Computed properties of Cr2ZrTi2CP4 (Imm2)

Cr2ZrTi2CP4 was derived from Cr2Zr3CN4 (Immm; itself made from ZrN by substitution) by replacing 66.7% of the Zr by Ti in an ordered pattern, then replacing N by P.

Method
VASP relaxed the cell in r2SCAN, with PBE PAW potentials (C, P, Ti_sv, Cr, Zr_sv), a 520 eV cutoff, Gaussian smearing of 0.1 eV. A copy was also relaxed with PBEsol (VASP) and the machine-learned potential PET-OMat-S.

Computing times, on virtual CPUs of a shared Intel Xeon server
Method | k-points | One run
r2SCAN (VASP) | 10×10×10 | not given
r2SCAN (GPAW) | 10×10×10 | 3.7 h on 8 CPUs
PBEsol (VASP) | 10×10×10 | not given
MS-PBEl (VASP) | 10×10×10 | not given
HSE06 (VASP) | 5×5×5 | not given
PET-OMat-S | n/a | under 1 s on 1 CPU
PBEsol+DMFT (w2dynamics) | 10×10×10 | not given
One run is the wall time to compute the 10-atom cell from scratch, at fixed geometry with those k-points, plus any analysis of its bands, orbitals and charges, which differs between methods. DMFT's k-points and times are for primitive cells, which can have fewer atoms, and one run covers its bands and all the iterations of its loop.

A machine-learned potential finds that this structure, once disturbed, distorts and gains at least 15 meV per atom. r2SCAN tends to overstate a metal's moments. The formation energy's elemental references include diamond-cubic C and orthorhombic P. The density of states is a broadened average over interpolated bands, and can be 20% or more from the value at the Fermi level itself. The spins were started parallel, and another order may lie lower.

Structure
The crystal is orthorhombic (Imm2). Its primitive cell in fractional coordinates:
a, b, c = 3.408, 4.968, 9.314 Å; α, β, γ = 105.47°, 100.54°, 90°
C 0.0001 0.0001 0.0002
P 0.6022 0.6022 0.2044
P 0.4052 0.4052 0.8104
P 0.8098 0.8098 0.6196
P 0.1824 0.1824 0.3647
Cr 0.5765 0.0765 0.1529
Cr 0.4226 0.9226 0.8451
Ti 0.003 0.503 0.006
Ti 0.2031 0.7031 0.4061
Zr 0.7952 0.2952 0.5905

Stability
At 0 K, PET-OMat-S finds it unstable, with imaginary vibration at the zone centre (down to 80i cm⁻¹).

Properties
Method | Formation energy (eV/atom) | Spin moment per atom (μB) | Volume per atom (Å³) | Density of states at E_F (states/eV per atom)
r2SCAN | −0.704 | 0.60 | 14.92 | 0.47
PBEsol | −0.620 | 0.28 | 13.82 | 0.62
PET-OMat-S | −0.590 | n/a | 14.48 | n/a

It has no band gap in r2SCAN, and the states at the Fermi level are mainly Ti d and Cr d. Dynamical mean-field theory (PBEsol+DMFT in w2dynamics; U = 5.7 eV and J = 0.7 eV on Cr d; U = 4.6 eV and J = 0.57 eV on Ti d; a static U of 2 eV on P p) describes the paramagnet at 600 K. Such results depend on U and J, and some true Mott insulators stay metals. The paramagnet is a bad metal, in which d electrons of Cr scatter too strongly to form quasiparticles, so it has no mass enhancement. It has unscreened d moments of up to 2.8 μB.